Relaxed structures: SiC

In SiC, one Si atom in 24 (site 3 of 3) was replaced by Al, Ga or In. All runs used one cell of 48 atoms, in which the atoms and the lattice relaxed.

Al substituting for Si (site 3 of 3) in SiC (P63mc), 1 in 24, relaxed in PBE (VASP):
{"group": "P3m1", "cell": {"a": 6.197, "c": 15.25}, "sites": [["Al", "1a", 0, 0, 0.4975], ["C", "1a", 0, 0, 0.3682], ["C", "1a", 0, 0, 0.8746], ["C", "1b", "1/3", "2/3", 0.208], ["C", "1b", "1/3", "2/3", 0.5417], ["C", "1c", "2/3", "1/3", 0.0406], ["C", "1c", "2/3", "1/3", 0.7113], ["C", "3d", 0.0007, 0.5003, 0.875], ["C", "3d", 0.1667, 0.3334, 0.0415], ["C", "3d", 0.1668, 0.3336, 0.7086], ["C", "3d", 0.3352, 0.1676, 0.2068], ["C", "3d", 0.3463, 0.1731, 0.5444], ["C", "3d", 0.5002, 0.0005, 0.3743], ["Si", "1a", 0, 0, 0.9999], ["Si", "1b", "1/3", "2/3", 0.3329], ["Si", "1b", "1/3", "2/3", 0.6664], ["Si", "1c", "2/3", "1/3", 0.165], ["Si", "1c", "2/3", "1/3", 0.8345], ["Si", "3d", 0.0004, 0.5002, 0.9998], ["Si", "3d", 0.1666, 0.3333, 0.1662], ["Si", "3d", 0.1668, 0.3336, 0.8333], ["Si", "3d", 0.3324, 0.1662, 0.3315], ["Si", "3d", 0.3353, 0.1676, 0.667], ["Si", "3d", 0.5008, 0.0015, 0.4995]]}

Ga substituting for Si (site 3 of 3) in SiC (P63mc), 1 in 24, relaxed in PBE (VASP):
{"group": "P3m1", "cell": {"a": 6.2, "c": 15.261}, "sites": [["C", "1a", 0, 0, 0.367], ["C", "1a", 0, 0, 0.8746], ["C", "1b", "1/3", "2/3", 0.2079], ["C", "1b", "1/3", "2/3", 0.5417], ["C", "1c", "2/3", "1/3", 0.0405], ["C", "1c", "2/3", "1/3", 0.7118], ["C", "3d", 0.0008, 0.5004, 0.8751], ["C", "3d", 0.1667, 0.3334, 0.0415], ["C", "3d", 0.1669, 0.3337, 0.7086], ["C", "3d", 0.3353, 0.1677, 0.2066], ["C", "3d", 0.3496, 0.1748, 0.5451], ["C", "3d", 0.5002, 0.0004, 0.3742], ["Ga", "1a", 0, 0, 0.4973], ["Si", "1a", 0, 0, 0.9998], ["Si", "1b", "1/3", "2/3", 0.3328], ["Si", "1b", "1/3", "2/3", 0.6665], ["Si", "1c", "2/3", "1/3", 0.1647], ["Si", "1c", "2/3", "1/3", 0.8349], ["Si", "3d", 0.0005, 0.5003, 0.9998], ["Si", "3d", 0.1667, 0.3333, 0.1661], ["Si", "3d", 0.1668, 0.3337, 0.8334], ["Si", "3d", 0.3332, 0.1666, 0.3311], ["Si", "3d", 0.3357, 0.1679, 0.6676], ["Si", "3d", 0.5005, 0.001, 0.4993]]}

In substituting for Si (site 3 of 3) in SiC (P63mc), 1 in 24, relaxed in PBE (VASP):
{"group": "P3m1", "cell": {"a": 6.223, "c": 15.333}, "sites": [["C", "1a", 0, 0, 0.3574], ["C", "1a", 0, 0, 0.8748], ["C", "1b", "1/3", "2/3", 0.2078], ["C", "1b", "1/3", "2/3", 0.5418], ["C", "1c", "2/3", "1/3", 0.0392], ["C", "1c", "2/3", "1/3", 0.715], ["C", "3d", 0.0014, 0.5007, 0.8756], ["C", "3d", 0.1668, 0.3336, 0.0413], ["C", "3d", 0.167, 0.334, 0.7092], ["C", "3d", 0.3375, 0.1687, 0.2047], ["C", "3d", 0.3669, 0.1834, 0.5487], ["C", "3d", 0.5006, 0.0011, 0.374], ["In", "1a", 0, 0, 0.496], ["Si", "1a", 0, 0, 0.9999], ["Si", "1b", "1/3", "2/3", 0.3328], ["Si", "1b", "1/3", "2/3", 0.6671], ["Si", "1c", "2/3", "1/3", 0.1625], ["Si", "1c", "2/3", "1/3", 0.8369], ["Si", "3d", 0.001, 0.5005, 0.9997], ["Si", "3d", 0.1668, 0.3336, 0.1655], ["Si", "3d", 0.167, 0.334, 0.834], ["Si", "3d", 0.3356, 0.1678, 0.3286], ["Si", "3d", 0.3382, 0.1691, 0.6702], ["Si", "3d", 0.5007, 0.0013, 0.4996]]}
